Relaxed structures: Ca4Mg3H14

One point defect at a time was put into Ca4Mg3H14: Mg vacancy; Ca vacancy (site 2 of 2); Mg-on-Ca antisite (site 2 of 2). The perfect cell has 63 atoms. Its lattice was held, and the atoms relaxed.

Ca4Mg3H14 (P31m), relaxed in r2SCAN:
{"group": "P31m", "cell": {"a": 6.206, "c": 6.862}, "sites": [["Ca", "1a", 0, 0, 0.2333], ["Ca", "1a", 0, 0, 0.7667], ["Ca", "2b", "1/3", "2/3", 0], ["H", "2b", "1/3", "2/3", 0.5], ["H", "3c", 0, 0.3878, 0.7753], ["H", "3c", 0, 0.3878, 0.2248], ["H", "3c", 0, 0.737, 0.9999], ["H", "3c", 0, 0.7692, 0.5], ["Mg", "3c", 0, 0.4414, 0.5]]}

Ca4Mg3H14 (started in P31m), relaxed in PBEsol:
{"group": "P-62m", "cell": {"a": 6.162, "c": 6.804}, "sites": [["Ca", "2d", "1/3", "2/3", 0.5], ["Ca", "2e", 0, 0, 0.2678], ["H", "2c", "1/3", "2/3", 0], ["H", "3f", 0, 0.7719, 0], ["H", "3g", 0, 0.7365, 0.5], ["H", "6i", 0, 0.3859, 0.2795], ["Mg", "3f", 0, 0.4358, 0]]}

A neutral Mg vacancy in Ca4Mg3H14 (P31m), 63-atom cell, relaxed in r2SCAN:
62
Lattice="6.2062 0 6.8619 -3.1031 5.3747 6.8619 -3.1031 -5.3747 6.8619" pbc="T T T"
Ca 0.018 0 1.72
Mg -1.34 -2.406 3.475
H 0.505 -1.35 3.466
H -1.404 0 3.498
H 0.505 1.35 3.466
Mg -1.34 2.406 3.475
Ca 0.162 0 5.266
H -1.203 -2.134 5.373
H -1.203 2.134 5.373
H 2.483 0 5.501
Ca -3.093 -1.802 6.845
H -1.614 0 6.794
Ca -3.093 1.802 6.845
Ca 0.047 -3.503 6.888
Ca 3.121 -1.75 6.902
Ca 3.121 1.75 6.902
Ca 0.047 3.503 6.888
H -2.197 -4.017 6.984
H 0.823 -1.403 6.951
H 4.641 0 6.988
H 0.823 1.403 6.951
H -2.197 4.017 6.984
H -1.27 -2.056 8.366
H -3.754 0 8.388
H -1.27 2.056 8.366
Ca -0.061 0 8.485
H 2.34 0 8.543
H -0.311 -4.346 9.272
H -0.311 4.346 9.272
Mg -1.387 -2.522 10.23
Mg -1.387 2.522 10.23
Mg 1.784 -3.21 10.268
H -3.066 -1.767 10.305
H 0.483 -1.672 10.269
Mg -3.407 0 10.315
H -1.403 0 10.305
Mg 2.921 0 10.33
H 0.483 1.672 10.269
H -3.066 1.767 10.305
Mg 1.784 3.21 10.268
H 3.071 -1.838 10.37
H 3.071 1.838 10.37
Ca -0.054 0 12.096
H 2.307 0 12.106
H 1.879 -3.373 12.176
H -1.217 -2.231 12.155
H -3.757 0 12.215
H -1.217 2.231 12.155
H 1.879 3.373 12.176
H 0.82 -1.416 13.665
H 0.82 1.416 13.665
H -1.665 0 13.773
H -1.124 -2.067 15.247
H -1.124 2.067 15.247
H 1.887 -3.272 15.294
Ca 0.08 0 15.308
H 1.887 3.272 15.294
H -3.413 0 16.109
H -1.302 0 17.147
H 0.751 -1.227 17.175
H 0.751 1.227 17.175
Ca 0.044 0 19.045

A neutral Mg vacancy in Ca4Mg3H14 (P31m), 63-atom cell, relaxed in PBEsol:
62
Lattice="6.1623 0 6.8043 -3.0812 5.3367 6.8043 -3.0812 -5.3367 6.8043" pbc="T T T"
Ca -0.03 0 1.689
Mg -1.349 -2.374 3.443
H 0.488 -1.316 3.416
H 0.488 1.316 3.416
Mg -1.349 2.374 3.443
H -1.408 0 3.477
Ca 0.152 0 5.214
H -1.181 -2.104 5.349
H -1.181 2.104 5.349
H 2.479 0 5.41
H -1.593 0 6.746
Ca 0.051 -3.479 6.827
Ca 3.097 -1.737 6.833
Ca 3.097 1.737 6.833
Ca 0.051 3.479 6.827
H -2.18 -3.988 6.931
H 0.829 -1.391 6.875
H 4.592 0 6.896
H 0.829 1.391 6.875
H -2.18 3.988 6.931
H -1.226 -2.053 8.27
H -3.735 0 8.275
H -1.226 2.053 8.27
Ca -0.049 0 8.412
H 2.338 0 8.421
H -0.234 -4.295 9.293
H -0.234 4.295 9.293
Mg -1.371 -2.509 10.143
Mg -1.371 2.509 10.143
Mg 1.725 -3.208 10.178
H -3.051 -1.765 10.188
H 0.503 -1.571 10.188
Mg -3.409 0 10.221
H -1.396 0 10.205
Mg 2.839 0 10.247
H 0.503 1.571 10.188
H -3.051 1.765 10.188
Mg 1.725 3.208 10.178
H 3.018 -1.839 10.317
H 3.018 1.839 10.317
Ca -0.064 0 11.989
H 1.862 -3.354 12.098
H -1.203 -2.2 12.067
H -3.727 0 12.141
H 2.292 0 12.063
H -1.203 2.2 12.067
H 1.862 3.354 12.098
H 0.807 -1.415 13.546
H 0.807 1.415 13.546
Ca 3.087 -1.786 13.584
Ca 3.087 1.786 13.584
H -1.657 0 13.665
H 1.86 -3.267 15.136
H -1.121 -2.053 15.088
H -1.121 2.053 15.088
H 1.86 3.267 15.136
Ca 0.083 0 15.171
H -3.322 0 16.066
H 0.747 -1.189 17.027
H -1.275 0 17.001
H 0.747 1.189 17.027
Ca 0.046 0 18.882

A neutral Ca vacancy (site 2 of 2) in Ca4Mg3H14 (P31m), 63-atom cell, relaxed in r2SCAN:
{"group": "R3m", "cell": {"a": 10.749, "c": 20.586}, "sites": [["Ca", "3a", 0, 0, 0.0667], ["Ca", "3a", 0, 0, 0.2535], ["Ca", "3a", 0, 0, 0.4117], ["Ca", "3a", 0, 0, 0.5871], ["Ca", "3a", 0, 0, 0.7436], ["Ca", "18c", 0.0014, 0.3361, 0.9991], ["H", "9b", 0.0547, 0.5274, 0.5978], ["H", "9b", 0.0731, 0.5365, 0.7379], ["H", "9b", 0.0756, 0.5378, 0.0738], ["H", "9b", 0.0773, 0.5386, 0.9251], ["H", "9b", 0.0776, 0.5388, 0.2583], ["H", "9b", 0.0811, 0.5406, 0.4094], ["H", "9b", 0.151, 0.0755, 0.1633], ["H", "9b", 0.1565, 0.0783, 0.4991], ["H", "9b", 0.1582, 0.0791, 0.8292], ["H", "9b", 0.1745, 0.0872, 0.3344], ["H", "9b", 0.1771, 0.0885, 0.6654], ["H", "9b", 0.1994, 0.0997, 0.0056], ["H", "18c", 0.0035, 0.334, 0.8352], ["Mg", "9b", 0.0401, 0.52, 0.1658], ["Mg", "9b", 0.0543, 0.5271, 0.8313], ["Mg", "9b", 0.0704, 0.5352, 0.5065]]}

A neutral Ca vacancy (site 2 of 2) in Ca4Mg3H14 (P31m), 63-atom cell, relaxed in PBEsol:
{"group": "R3m", "cell": {"a": 10.673, "c": 20.413}, "sites": [["Ca", "3a", 0, 0, 0.0657], ["Ca", "3a", 0, 0, 0.2538], ["Ca", "3a", 0, 0, 0.4113], ["Ca", "3a", 0, 0, 0.5877], ["Ca", "3a", 0, 0, 0.7433], ["Ca", "18c", 0.0009, 0.3364, 0.9994], ["H", "9b", 0.0548, 0.5274, 0.5995], ["H", "9b", 0.0743, 0.5372, 0.7361], ["H", "9b", 0.0774, 0.5387, 0.0725], ["H", "9b", 0.078, 0.539, 0.9262], ["H", "9b", 0.0786, 0.5393, 0.2601], ["H", "9b", 0.0809, 0.5404, 0.4083], ["H", "9b", 0.149, 0.0745, 0.1627], ["H", "9b", 0.1543, 0.0772, 0.4992], ["H", "9b", 0.1567, 0.0784, 0.8291], ["H", "9b", 0.1754, 0.0877, 0.3342], ["H", "9b", 0.1774, 0.0887, 0.6656], ["H", "9b", 0.2, 0.1, 0.005], ["H", "18c", 0.0039, 0.3343, 0.8353], ["Mg", "9b", 0.0435, 0.5217, 0.1659], ["Mg", "9b", 0.057, 0.5285, 0.8308], ["Mg", "9b", 0.073, 0.5365, 0.5071]]}

A neutral Mg-on-Ca antisite (site 2 of 2) in Ca4Mg3H14 (P31m), 63-atom cell, relaxed in r2SCAN:
{"group": "R3m", "cell": {"a": 10.749, "c": 20.586}, "sites": [["Ca", "3a", 0, 0, 0.0739], ["Ca", "3a", 0, 0, 0.2552], ["Ca", "3a", 0, 0, 0.4113], ["Ca", "3a", 0, 0, 0.59], ["Ca", "3a", 0, 0, 0.7474], ["Ca", "18c", 0.0011, 0.3336, 0.9984], ["H", "9b", 0.0636, 0.5318, 0.5932], ["H", "9b", 0.0734, 0.5367, 0.4095], ["H", "9b", 0.0741, 0.537, 0.0753], ["H", "9b", 0.0754, 0.5377, 0.9246], ["H", "9b", 0.0777, 0.5388, 0.2588], ["H", "9b", 0.0781, 0.5391, 0.7398], ["H", "9b", 0.1505, 0.0753, 0.8408], ["H", "9b", 0.1531, 0.0766, 0.165], ["H", "9b", 0.1547, 0.0774, 0.5002], ["H", "9b", 0.1649, 0.0824, 0.9909], ["H", "9b", 0.1739, 0.0869, 0.334], ["H", "9b", 0.175, 0.0875, 0.6679], ["H", "18c", 0.0002, 0.3335, 0.5002], ["Mg", "3a", 0, 0, 0.9236], ["Mg", "9b", 0.0398, 0.5199, 0.5025], ["Mg", "9b", 0.0406, 0.5203, 0.1675], ["Mg", "9b", 0.0418, 0.5209, 0.8323]]}

A neutral Mg-on-Ca antisite (site 2 of 2) in Ca4Mg3H14 (P31m), 63-atom cell, relaxed in PBEsol:
{"group": "R3m", "cell": {"a": 10.673, "c": 20.413}, "sites": [["Ca", "3a", 0, 0, 0.0737], ["Ca", "3a", 0, 0, 0.2556], ["Ca", "3a", 0, 0, 0.4109], ["Ca", "3a", 0, 0, 0.5904], ["Ca", "3a", 0, 0, 0.7472], ["Ca", "18c", 0.0007, 0.3334, 0.9987], ["H", "9b", 0.0662, 0.5331, 0.5946], ["H", "9b", 0.0748, 0.5374, 0.4082], ["H", "9b", 0.0758, 0.5379, 0.0737], ["H", "9b", 0.0764, 0.5382, 0.926], ["H", "9b", 0.0786, 0.5393, 0.2602], ["H", "9b", 0.0794, 0.5397, 0.7383], ["H", "9b", 0.1496, 0.0748, 0.8403], ["H", "9b", 0.1513, 0.0756, 0.165], ["H", "9b", 0.1528, 0.0764, 0.5002], ["H", "9b", 0.1662, 0.0831, 0.9916], ["H", "9b", 0.1745, 0.0873, 0.3338], ["H", "9b", 0.1751, 0.0876, 0.6681], ["H", "18c", 0.0002, 0.3335, 0.5], ["Mg", "3a", 0, 0, 0.924], ["Mg", "9b", 0.0436, 0.5218, 0.5026], ["Mg", "9b", 0.0444, 0.5222, 0.1673], ["Mg", "9b", 0.0454, 0.5227, 0.8322]]}
